Relaxed structures: YPt3

Biaxial strain was applied to YPt3 in the (001) plane. Positive strain is tensile. The atoms and the rest of the lattice relaxed, so that the only stress is the imposed one.

YPt3 (Pm-3m), -1% biaxial strain in the (001) plane, relaxed in PBEsol (our DFT code):
{"group": "P4/mmm", "cell": {"a": 4.021, "c": 4.105}, "sites": [["Pt", "1c", 0.5, 0.5, 0], ["Pt", "2e", 0, 0.5, 0.5], ["Y", "1a", 0, 0, 0]]}

YPt3 (Pm-3m), -1% biaxial strain in the (001) plane, relaxed in PBE (VASP):
{"group": "P4/mmm", "cell": {"a": 4.079, "c": 4.164}, "sites": [["Pt", "1c", 0.5, 0.5, 0], ["Pt", "2e", 0, 0.5, 0.5], ["Y", "1a", 0, 0, 0]]}

YPt3 (Pm-3m), -1% biaxial strain in the (001) plane, relaxed in r2SCAN (our DFT code):
{"group": "P4/mmm", "cell": {"a": 4.055, "c": 4.14}, "sites": [["Pt", "1c", 0.5, 0.5, 0], ["Pt", "2e", 0, 0.5, 0.5], ["Y", "1a", 0, 0, 0]]}

YPt3 (Pm-3m), +1% biaxial strain in the (001) plane, relaxed in PBEsol (our DFT code):
{"group": "P4/mmm", "cell": {"a": 4.103, "c": 4.019}, "sites": [["Pt", "1c", 0.5, 0.5, 0], ["Pt", "2e", 0, 0.5, 0.5], ["Y", "1a", 0, 0, 0]]}

YPt3 (Pm-3m), +1% biaxial strain in the (001) plane, relaxed in PBE (VASP):
{"group": "P4/mmm", "cell": {"a": 4.162, "c": 4.076}, "sites": [["Pt", "1c", 0.5, 0.5, 0], ["Pt", "2e", 0, 0.5, 0.5], ["Y", "1a", 0, 0, 0]]}

YPt3 (Pm-3m), +1% biaxial strain in the (001) plane, relaxed in r2SCAN (our DFT code):
{"group": "P4/mmm", "cell": {"a": 4.137, "c": 4.051}, "sites": [["Pt", "1c", 0.5, 0.5, 0], ["Pt", "2e", 0, 0.5, 0.5], ["Y", "1a", 0, 0, 0]]}

YPt3 (Pm-3m), +2% biaxial strain in the (001) plane, relaxed in PBEsol (our DFT code):
{"group": "P4/mmm", "cell": {"a": 4.143, "c": 3.975}, "sites": [["Pt", "1c", 0.5, 0.5, 0], ["Pt", "2e", 0, 0.5, 0.5], ["Y", "1a", 0, 0, 0]]}

YPt3 (Pm-3m), +2% biaxial strain in the (001) plane, relaxed in PBE (VASP):
{"group": "P4/mmm", "cell": {"a": 4.203, "c": 4.031}, "sites": [["Pt", "1c", 0.5, 0.5, 0], ["Pt", "2e", 0, 0.5, 0.5], ["Y", "1a", 0, 0, 0]]}

YPt3 (Pm-3m), +2% biaxial strain in the (001) plane, relaxed in r2SCAN (our DFT code):
{"group": "P4/mmm", "cell": {"a": 4.178, "c": 4.006}, "sites": [["Pt", "1c", 0.5, 0.5, 0], ["Pt", "2e", 0, 0.5, 0.5], ["Y", "1a", 0, 0, 0]]}

YPt3 (Pm-3m), +2% biaxial strain in the (001) plane, other dimensions held, relaxed in PBEsol (our DFT code):
{"group": "P4/mmm", "cell": {"a": 4.143, "c": 4.062}, "sites": [["Pt", "1c", 0.5, 0.5, 0], ["Pt", "2e", 0, 0.5, 0.5], ["Y", "1a", 0, 0, 0]]}

YPt3 (Pm-3m), +2% biaxial strain in the (001) plane, other dimensions held, relaxed in PBE (VASP):
{"group": "P4/mmm", "cell": {"a": 4.203, "c": 4.12}, "sites": [["Pt", "1c", 0.5, 0.5, 0], ["Pt", "2e", 0, 0.5, 0.5], ["Y", "1a", 0, 0, 0]]}

YPt3 (Pm-3m), +2% biaxial strain in the (001) plane, other dimensions held, relaxed in r2SCAN (our DFT code):
{"group": "P4/mmm", "cell": {"a": 4.178, "c": 4.096}, "sites": [["Pt", "1c", 0.5, 0.5, 0], ["Pt", "2e", 0, 0.5, 0.5], ["Y", "1a", 0, 0, 0]]}
